Relaxed structures: NbW2Ir3

In NbW2Ir3, every Ir atom was replaced by Pd, Pt or Au. Each began in the structure of NbW2Ir3, and the atoms and the lattice relaxed within its symmetry.

NbW2Ir3 (P4/mmm), relaxed in PBEsol (our DFT code):
{"group": "P4/mmm", "cell": {"a": 2.777, "c": 11.672}, "sites": [["Ir", "1d", 0.5, 0.5, 0.5], ["Ir", "2h", 0.5, 0.5, 0.174], ["Nb", "1a", 0, 0, 0], ["W", "2g", 0, 0, 0.3339]]}

NbW2Ir3 (P4/mmm), relaxed in vdW-DF3-opt2 (Quantum ESPRESSO):
{"group": "P4/mmm", "cell": {"a": 2.791, "c": 11.723}, "sites": [["Ir", "1d", 0.5, 0.5, 0.5], ["Ir", "2h", 0.5, 0.5, 0.174], ["Nb", "1a", 0, 0, 0], ["W", "2g", 0, 0, 0.3338]]}

NbW2Ir3 (P4/mmm), relaxed in r2SCAN+SOC (our DFT code):
{"group": "P4/mmm", "cell": {"a": 2.788, "c": 11.732}, "sites": [["Ir", "1d", 0.5, 0.5, 0.5], ["Ir", "2h", 0.5, 0.5, 0.1744], ["Nb", "1a", 0, 0, 0], ["W", "2g", 0, 0, 0.334]]}

NbW2Pd3 (P4/mmm), relaxed in PBEsol (our DFT code):
{"group": "P4/mmm", "cell": {"a": 2.725, "c": 12.239}, "sites": [["Nb", "1a", 0, 0, 0], ["Pd", "1d", 0.5, 0.5, 0.5], ["Pd", "2h", 0.5, 0.5, 0.1716], ["W", "2g", 0, 0, 0.3339]]}

NbW2Pd3 (P4/mmm), relaxed in vdW-DF3-opt2 (Quantum ESPRESSO):
{"group": "P4/mmm", "cell": {"a": 2.741, "c": 12.318}, "sites": [["Nb", "1a", 0, 0, 0], ["Pd", "1d", 0.5, 0.5, 0.5], ["Pd", "2h", 0.5, 0.5, 0.1713], ["W", "2g", 0, 0, 0.3339]]}

NbW2Pd3 (P4/mmm), relaxed in r2SCAN+SOC (our DFT code):
{"group": "P4/mmm", "cell": {"a": 2.738, "c": 12.336}, "sites": [["Nb", "1a", 0, 0, 0], ["Pd", "1d", 0.5, 0.5, 0.5], ["Pd", "2h", 0.5, 0.5, 0.1718], ["W", "2g", 0, 0, 0.334]]}

NbW2Pt3 (P4/mmm), relaxed in PBEsol (our DFT code):
{"group": "P4/mmm", "cell": {"a": 2.733, "c": 12.309}, "sites": [["Nb", "1a", 0, 0, 0], ["Pt", "1d", 0.5, 0.5, 0.5], ["Pt", "2h", 0.5, 0.5, 0.1717], ["W", "2g", 0, 0, 0.3343]]}

NbW2Pt3 (P4/mmm), relaxed in vdW-DF3-opt2 (Quantum ESPRESSO):
{"group": "P4/mmm", "cell": {"a": 2.749, "c": 12.375}, "sites": [["Nb", "1a", 0, 0, 0], ["Pt", "1d", 0.5, 0.5, 0.5], ["Pt", "2h", 0.5, 0.5, 0.1715], ["W", "2g", 0, 0, 0.3343]]}

NbW2Pt3 (P4/mmm), relaxed in r2SCAN+SOC (our DFT code):
{"group": "P4/mmm", "cell": {"a": 2.744, "c": 12.384}, "sites": [["Nb", "1a", 0, 0, 0], ["Pt", "1d", 0.5, 0.5, 0.5], ["Pt", "2h", 0.5, 0.5, 0.1722], ["W", "2g", 0, 0, 0.3345]]}

NbW2Au3 (P4/mmm), relaxed in PBEsol (our DFT code):
{"group": "P4/mmm", "cell": {"a": 2.752, "c": 12.899}, "sites": [["Au", "1d", 0.5, 0.5, 0.5], ["Au", "2h", 0.5, 0.5, 0.1703], ["Nb", "1a", 0, 0, 0], ["W", "2g", 0, 0, 0.3354]]}

NbW2Au3 (P4/mmm), relaxed in vdW-DF3-opt2 (Quantum ESPRESSO):
{"group": "P4/mmm", "cell": {"a": 2.769, "c": 12.97}, "sites": [["Au", "1d", 0.5, 0.5, 0.5], ["Au", "2h", 0.5, 0.5, 0.1702], ["Nb", "1a", 0, 0, 0], ["W", "2g", 0, 0, 0.3354]]}

NbW2Au3 (P4/mmm), relaxed in r2SCAN+SOC (our DFT code):
{"group": "P4/mmm", "cell": {"a": 2.768, "c": 12.948}, "sites": [["Au", "1d", 0.5, 0.5, 0.5], ["Au", "2h", 0.5, 0.5, 0.1704], ["Nb", "1a", 0, 0, 0], ["W", "2g", 0, 0, 0.3356]]}

NbW2Au3 (P4/mmm), held on the lattice of NbW2Ir3, relaxed in r2SCAN (our DFT code):
{"group": "P4/mmm", "cell": {"a": 2.791, "c": 11.712}, "sites": [["Au", "1d", 0.5, 0.5, 0.5], ["Au", "2h", 0.5, 0.5, 0.1687], ["Nb", "1a", 0, 0, 0], ["W", "2g", 0, 0, 0.3344]]}

NbW2Au3 (P4/mmm), held on the lattice of NbW2Ir3, relaxed in PBEsol (our DFT code):
{"group": "P4/mmm", "cell": {"a": 2.777, "c": 11.672}, "sites": [["Au", "1d", 0.5, 0.5, 0.5], ["Au", "2h", 0.5, 0.5, 0.1689], ["Nb", "1a", 0, 0, 0], ["W", "2g", 0, 0, 0.3345]]}

NbW2Au3 (P4/mmm), held on the lattice of NbW2Ir3, relaxed in vdW-DF3-opt2 (Quantum ESPRESSO):
{"group": "P4/mmm", "cell": {"a": 2.791, "c": 11.723}, "sites": [["Au", "1d", 0.5, 0.5, 0.5], ["Au", "2h", 0.5, 0.5, 0.1687], ["Nb", "1a", 0, 0, 0], ["W", "2g", 0, 0, 0.3344]]}

NbW2Au3 (P4/mmm), held on the lattice of NbW2Ir3, relaxed in r2SCAN+SOC (our DFT code):
{"group": "P4/mmm", "cell": {"a": 2.788, "c": 11.732}, "sites": [["Au", "1d", 0.5, 0.5, 0.5], ["Au", "2h", 0.5, 0.5, 0.1689], ["Nb", "1a", 0, 0, 0], ["W", "2g", 0, 0, 0.3346]]}
